Relaxed structures: Zr2O

Films of Zr2O were cut with (001), (010) or (110) faces. Each has the bulk's composition, and bare surfaces. The in-plane lattice was held at the bulk's, and all atoms relaxed.

Zr2O (Pnnm), relaxed in r2SCAN+D3(BJ)-ATM:
{"group": "Pnnm", "cell": {"a": 5.151, "b": 5.723, "c": 3.206}, "sites": [["O", "2a", 0, 0, 0], ["Zr", "4g", 0.2408, 0.3379, 0]]}

The (001) surface of Zr2O (Pnnm), 9.6 Å film, relaxed in r2SCAN:
18
Lattice="5.1655 0 0 0 5.7385 0 0 0 20.9687" pbc="T T F"
Zr 3.715 1.05 6.601
O 2.583 2.869 6.638
Zr 1.45 4.689 6.601
O 0 0 7.973
Zr 1.218 1.909 8.055
Zr 3.947 3.829 8.055
Zr 3.812 0.944 9.699
O 2.583 2.869 9.677
Zr 1.353 4.795 9.699
O 0 0 11.292
Zr 1.229 1.926 11.27
Zr 3.936 3.813 11.27
Zr 3.801 0.96 12.914
Zr 1.364 4.778 12.914
O 2.583 2.869 12.996
O 0 0 14.331
Zr 1.132 1.819 14.368
Zr 4.033 3.919 14.368

The (001) surface of Zr2O (Pnnm), 9.6 Å film, relaxed in PBEsol:
18
Lattice="5.1238 0 0 0 5.6694 0 0 0 20.9687" pbc="T T F"
Zr 3.687 1.03 6.642
O 2.562 2.835 6.645
Zr 1.436 4.64 6.642
O 0 0 8.005
Zr 1.212 1.89 8.083
Zr 3.912 3.779 8.083
Zr 3.782 0.924 9.705
O 2.562 2.835 9.683
Zr 1.342 4.745 9.705
O 0 0 11.286
Zr 1.22 1.911 11.263
Zr 3.904 3.759 11.263
Zr 3.774 0.944 12.885
Zr 1.35 4.725 12.885
O 2.562 2.835 12.964
O 0 0 14.324
Zr 1.125 1.805 14.327
Zr 3.998 3.865 14.327

The (001) surface of Zr2O (Pnnm), 9.6 Å film, relaxed in r2SCAN+D3(BJ)-ATM:
18
Lattice="5.1506 0 0 0 5.7223 0 0 0 20.9687" pbc="T T F"
Zr 3.706 1.045 6.605
O 2.575 2.861 6.64
Zr 1.444 4.677 6.605
O 0 0 7.981
Zr 1.215 1.906 8.06
Zr 3.936 3.816 8.06
Zr 3.8 0.939 9.7
O 2.575 2.861 9.678
Zr 1.351 4.783 9.7
O 0 0 11.29
Zr 1.225 1.922 11.268
Zr 3.926 3.8 11.268
Zr 3.79 0.955 12.909
Zr 1.361 4.767 12.909
O 2.575 2.861 12.987
O 0 0 14.329
Zr 1.131 1.816 14.364
Zr 4.02 3.906 14.364

The (010) surface of Zr2O (Pnnm), 8.5 Å film, relaxed in r2SCAN:
9
Lattice="3.215 0 0 0 5.1655 0 0 0 20.5072" pbc="T T F"
Zr 1.607 3.875 6.646
O 0 5.143 7.412
Zr 1.607 1.375 8.24
Zr 0 3.946 9.346
O 1.607 2.583 10.254
Zr 0 1.219 11.161
Zr 1.607 3.79 12.268
O 0 0.022 13.095
Zr 1.607 1.291 13.861

The (010) surface of Zr2O (Pnnm), 8.5 Å film, relaxed in PBEsol:
9
Lattice="3.1882 0 0 0 5.1238 0 0 0 20.5072" pbc="T T F"
Zr 1.594 3.866 6.688
O 0 0.008 7.444
Zr 1.594 1.357 8.263
Zr 0 3.91 9.367
O 1.594 2.562 10.254
Zr 0 1.214 11.14
Zr 1.594 3.767 12.244
O 0 5.116 13.063
Zr 1.594 1.258 13.819

The (010) surface of Zr2O (Pnnm), 8.5 Å film, relaxed in r2SCAN+D3(BJ)-ATM:
9
Lattice="3.2062 0 0 0 5.1506 0 0 0 20.5072" pbc="T T F"
Zr 1.603 3.86 6.648
O 0 5.13 7.417
Zr 1.603 1.372 8.243
Zr 0 3.936 9.349
O 1.603 2.575 10.254
Zr 0 1.214 11.158
Zr 1.603 3.778 12.264
O 0 0.02 13.09
Zr 1.603 1.291 13.859

The (110) surface of Zr2O (Pnnm), 11.4 Å film, relaxed in r2SCAN:
18
Lattice="3.215 0 0 0 7.7209 0 0 0 23.7993" pbc="T T F"
Zr 0 0.58 6.625
Zr 1.607 5.845 7.794
O 0 4.244 7.999
O 1.607 0.295 8.136
Zr 1.607 2.64 8.36
Zr 0 0.203 9.692
Zr 0 4.834 10.273
Zr 1.607 2.377 11.53
O 0 0.777 11.9
O 1.607 4.638 11.9
Zr 1.607 6.898 12.269
Zr 0 4.442 13.527
Zr 0 1.352 14.107
Zr 1.607 6.635 15.439
O 1.607 1.26 15.663
O 0 5.031 15.8
Zr 1.607 3.43 16.005
Zr 0 0.974 17.174

The (110) surface of Zr2O (Pnnm), 11.4 Å film, relaxed in PBEsol:
18
Lattice="3.1882 0 0 0 7.6417 0 0 0 23.7993" pbc="T T F"
Zr 0 0.596 6.683
Zr 1.594 5.798 7.838
O 0 4.223 8.019
O 1.594 0.328 8.169
Zr 1.594 2.643 8.393
Zr 0 0.214 9.708
Zr 0 4.79 10.294
Zr 1.594 2.347 11.543
O 0 0.769 11.9
O 1.594 4.59 11.9
Zr 1.594 6.834 12.257
Zr 0 4.39 13.506
Zr 0 1.325 14.091
Zr 1.594 6.538 15.407
O 1.594 1.211 15.63
O 0 4.958 15.78
Zr 1.594 3.382 15.962
Zr 0 0.943 17.117

The (110) surface of Zr2O (Pnnm), 11.4 Å film, relaxed in r2SCAN+D3(BJ)-ATM:
18
Lattice="3.2062 0 0 0 7.6989 0 0 0 23.7993" pbc="T T F"
Zr 0 0.583 6.632
Zr 1.603 5.828 7.797
O 0 4.231 8.004
O 1.603 0.294 8.144
Zr 1.603 2.633 8.37
Zr 0 0.2 9.699
Zr 0 4.822 10.276
Zr 1.603 2.371 11.53
O 0 0.775 11.9
O 1.603 4.625 11.9
Zr 1.603 6.878 12.269
Zr 0 4.427 13.524
Zr 0 1.35 14.101
Zr 1.603 6.617 15.429
O 1.603 1.256 15.655
O 0 5.019 15.796
Zr 1.603 3.421 16.002
Zr 0 0.968 17.168
